Relaxed structures: Rb2MgI4

In Rb2MgI4, a fraction x of the I atoms was replaced by Cl. Every composition used one cell of 7 atoms with 4 of these sites, and the atoms and the lattice relaxed.

Rb2MgI4 (I4/mmm), relaxed in r2SCAN+D3(BJ)-ATM (our DFT code):
{"group": "I4/mmm", "cell": {"a": 5.763, "c": 18.113}, "sites": [["I", "4c", 0, 0.5, 0], ["I", "4e", 0, 0, 0.1615], ["Mg", "2a", 0, 0, 0], ["Rb", "4e", 0, 0, 0.3608]]}

Rb2MgI4 (I4/mmm), relaxed in LDA (CP2K):
{"group": "I4/mmm", "cell": {"a": 5.722, "c": 17.621}, "sites": [["I", "4c", 0, 0.5, 0], ["I", "4e", 0, 0, 0.1632], ["Mg", "2a", 0, 0, 0], ["Rb", "4e", 0, 0, 0.3629]]}

Rb2MgI3Cl (Immm), relaxed in PBEsol (our DFT code):
{"group": "Immm", "cell": {"a": 4.97, "b": 5.758, "c": 18.414}, "sites": [["Cl", "2b", 0, 0.5, 0.5], ["I", "2d", 0, 0.5, 0], ["I", "4i", 0, 0, 0.1595], ["Mg", "2a", 0, 0, 0], ["Rb", "4i", 0, 0, 0.3573]]}

Rb2MgI3Cl (Immm), relaxed in r2SCAN+D3(BJ)-ATM (our DFT code):
{"group": "Immm", "cell": {"a": 4.962, "b": 5.781, "c": 18.574}, "sites": [["Cl", "2b", 0, 0.5, 0.5], ["I", "2d", 0, 0.5, 0], ["I", "4i", 0, 0, 0.1602], ["Mg", "2a", 0, 0, 0], ["Rb", "4i", 0, 0, 0.3566]]}

Rb2MgI3Cl (Immm), relaxed in LDA (CP2K):
{"group": "Immm", "cell": {"a": 4.945, "b": 5.69, "c": 18.059}, "sites": [["Cl", "2b", 0, 0.5, 0.5], ["I", "2d", 0, 0.5, 0], ["I", "4i", 0, 0, 0.1619], ["Mg", "2a", 0, 0, 0], ["Rb", "4i", 0, 0, 0.3585]]}

Rb2MgI2Cl2 (I4/mmm), unstable to distortion according to a learned potential, relaxed in PBEsol (our DFT code):
{"group": "I4/mmm", "cell": {"a": 5.872, "c": 15.604}, "sites": [["Cl", "4e", 0, 0, 0.1543], ["I", "4c", 0, 0.5, 0], ["Mg", "2a", 0, 0, 0], ["Rb", "4e", 0, 0, 0.3552]]}

Rb2MgI2Cl2 (I4/mmm), unstable to distortion according to a learned potential, relaxed in r2SCAN+D3(BJ)-ATM (our DFT code):
{"group": "I4/mmm", "cell": {"a": 5.885, "c": 15.735}, "sites": [["Cl", "4e", 0, 0, 0.1538], ["I", "4c", 0, 0.5, 0], ["Mg", "2a", 0, 0, 0], ["Rb", "4e", 0, 0, 0.3543]]}

Rb2MgI2Cl2 (I4/mmm), unstable to distortion according to a learned potential, relaxed in LDA (CP2K):
{"group": "I4/mmm", "cell": {"a": 5.796, "c": 15.469}, "sites": [["Cl", "4e", 0, 0, 0.156], ["I", "4c", 0, 0.5, 0], ["Mg", "2a", 0, 0, 0], ["Rb", "4e", 0, 0, 0.3547]]}

Rb2MgICl3 (Immm), unstable to distortion according to a learned potential, relaxed in PBEsol (our DFT code):
{"group": "Immm", "cell": {"a": 5.033, "b": 5.683, "c": 16.228}, "sites": [["Cl", "2b", 0, 0.5, 0.5], ["Cl", "4i", 0, 0, 0.1533], ["I", "2d", 0, 0.5, 0], ["Mg", "2a", 0, 0, 0], ["Rb", "4i", 0, 0, 0.3492]]}

Rb2MgICl3 (Immm), unstable to distortion according to a learned potential, relaxed in r2SCAN+D3(BJ)-ATM (our DFT code):
{"group": "Immm", "cell": {"a": 5.006, "b": 5.681, "c": 16.412}, "sites": [["Cl", "2b", 0, 0.5, 0.5], ["Cl", "4i", 0, 0, 0.1532], ["I", "2d", 0, 0.5, 0], ["Mg", "2a", 0, 0, 0], ["Rb", "4i", 0, 0, 0.348]]}

Rb2MgICl3 (Immm), unstable to distortion according to a learned potential, relaxed in LDA (CP2K):
{"group": "Immm", "cell": {"a": 4.978, "b": 5.593, "c": 16.051}, "sites": [["Cl", "2b", 0, 0.5, 0.5], ["Cl", "4i", 0, 0, 0.1551], ["I", "2d", 0, 0.5, 0], ["Mg", "2a", 0, 0, 0], ["Rb", "4i", 0, 0, 0.3491]]}

Rb2MgCl4 (I4/mmm), relaxed in r2SCAN (our DFT code):
{"group": "I4/mmm", "cell": {"a": 4.994, "c": 16.221}, "sites": [["Cl", "4c", 0, 0.5, 0], ["Cl", "4e", 0, 0, 0.1548], ["Mg", "2a", 0, 0, 0], ["Rb", "4e", 0, 0, 0.3572]]}

Rb2MgCl4 (I4/mmm), relaxed in PBEsol (our DFT code):
{"group": "I4/mmm", "cell": {"a": 4.969, "c": 16.032}, "sites": [["Cl", "4c", 0, 0.5, 0], ["Cl", "4e", 0, 0, 0.1553], ["Mg", "2a", 0, 0, 0], ["Rb", "4e", 0, 0, 0.3576]]}

Rb2MgCl4 (I4/mmm), relaxed in r2SCAN+D3(BJ)-ATM (our DFT code):
{"group": "I4/mmm", "cell": {"a": 4.962, "c": 16.131}, "sites": [["Cl", "4c", 0, 0.5, 0], ["Cl", "4e", 0, 0, 0.1555], ["Mg", "2a", 0, 0, 0], ["Rb", "4e", 0, 0, 0.3569]]}

Rb2MgCl4 (I4/mmm), relaxed in LDA (CP2K):
{"group": "I4/mmm", "cell": {"a": 4.908, "c": 15.78}, "sites": [["Cl", "4c", 0, 0.5, 0], ["Cl", "4e", 0, 0, 0.1574], ["Mg", "2a", 0, 0, 0], ["Rb", "4e", 0, 0, 0.3577]]}
